Relaxed structures: ZrTi2C

Films of ZrTi2C with (11-20) faces were cut to different thicknesses. Each has the bulk's composition, and bare surfaces. Indices refer to the conventional cell of the ordered crystal (P63/mmc). The in-plane lattice was held at the bulk's, and all atoms relaxed.

The (11-20) surface of ZrTi2C (P63/mmc), 4.5 Å film, relaxed in PBEsol (Quantum ESPRESSO):
24
Lattice="15.2124 0 0 0 5.2507 0 0 0 16.0327" pbc="T T F"
C 0 2.625 6.534
C 7.606 2.625 6.534
Ti 8.758 0.989 6.629
Ti 14.061 0.989 6.629
Zr 3.803 1.857 6.571
Zr 11.409 3.394 6.571
Ti 1.152 4.262 6.629
Ti 6.454 4.262 6.629
C 0 0 8.016
C 7.606 0 8.016
Zr 11.409 0.791 8.016
Ti 1.217 1.76 8.016
Ti 6.389 1.76 8.016
Ti 8.823 3.491 8.016
Ti 13.996 3.491 8.016
Zr 3.803 4.46 8.016
Ti 8.758 0.989 9.403
Ti 14.061 0.989 9.403
Ti 1.152 4.262 9.403
Ti 6.454 4.262 9.403
Zr 3.803 1.857 9.462
C 0 2.625 9.499
C 7.606 2.625 9.499
Zr 11.409 3.394 9.462

The (11-20) surface of ZrTi2C (P63/mmc), 6.1 Å film, relaxed in PBEsol (Quantum ESPRESSO):
32
Lattice="15.2124 0 0 0 5.2507 0 0 0 17.549" pbc="T T F"
C 0 2.625 6.54
C 7.606 2.625 6.54
Ti 8.76 1.016 6.581
Ti 14.059 1.016 6.581
Zr 3.803 1.407 6.63
Zr 11.409 3.843 6.63
Ti 1.153 4.235 6.581
Ti 6.453 4.235 6.581
C 0 0 7.937
C 7.606 0 7.937
Zr 11.409 1.247 8.025
Zr 3.803 4.004 8.025
Ti 1.171 1.764 8.059
Ti 6.435 1.764 8.059
Ti 8.777 3.486 8.059
Ti 14.041 3.486 8.059
Ti 8.777 0.861 9.49
Ti 14.041 0.861 9.49
Zr 3.803 1.379 9.524
Zr 11.409 3.872 9.524
Ti 1.171 4.39 9.49
Ti 6.435 4.39 9.49
C 0 2.625 9.612
C 7.606 2.625 9.612
Zr 11.409 1.218 10.919
Zr 3.803 4.033 10.919
C 0 0 11.009
C 7.606 0 11.009
Ti 1.153 1.61 10.968
Ti 6.453 1.61 10.968
Ti 8.76 3.641 10.968
Ti 14.059 3.641 10.968

The (11-20) surface of ZrTi2C (P63/mmc), 7.6 Å film, relaxed in PBEsol (Quantum ESPRESSO):
40
Lattice="15.2124 0 0 0 5.2507 0 0 0 19.0653" pbc="T T F"
Ti 8.814 1.039 6.635
Ti 14.004 1.039 6.635
C 0 2.625 6.565
C 7.606 2.625 6.565
Ti 1.208 4.212 6.635
Ti 6.398 4.212 6.635
Zr 3.803 1.011 6.66
Zr 11.409 4.239 6.66
C 0 0 7.932
C 7.606 0 7.932
Ti 1.185 1.751 8.029
Ti 6.421 1.751 8.029
Ti 8.791 3.5 8.029
Ti 14.027 3.5 8.029
Zr 11.409 1.773 8.107
Zr 3.803 3.477 8.107
Zr 3.803 0.843 9.533
Ti 8.742 0.876 9.533
Ti 14.077 0.876 9.533
C 0 2.625 9.533
C 7.606 2.625 9.533
Ti 1.135 4.375 9.533
Ti 6.471 4.375 9.533
Zr 11.409 4.408 9.533
Ti 1.185 1.751 11.036
Ti 6.421 1.751 11.036
Zr 11.409 1.773 10.959
Zr 3.803 3.477 10.959
Ti 8.791 3.5 11.036
Ti 14.027 3.5 11.036
C 0 0 11.133
C 7.606 0 11.133
Zr 3.803 1.011 12.406
Ti 8.814 1.039 12.431
Ti 14.004 1.039 12.431
Ti 1.208 4.212 12.431
Ti 6.398 4.212 12.431
Zr 11.409 4.239 12.406
C 0 2.625 12.5
C 7.606 2.625 12.5
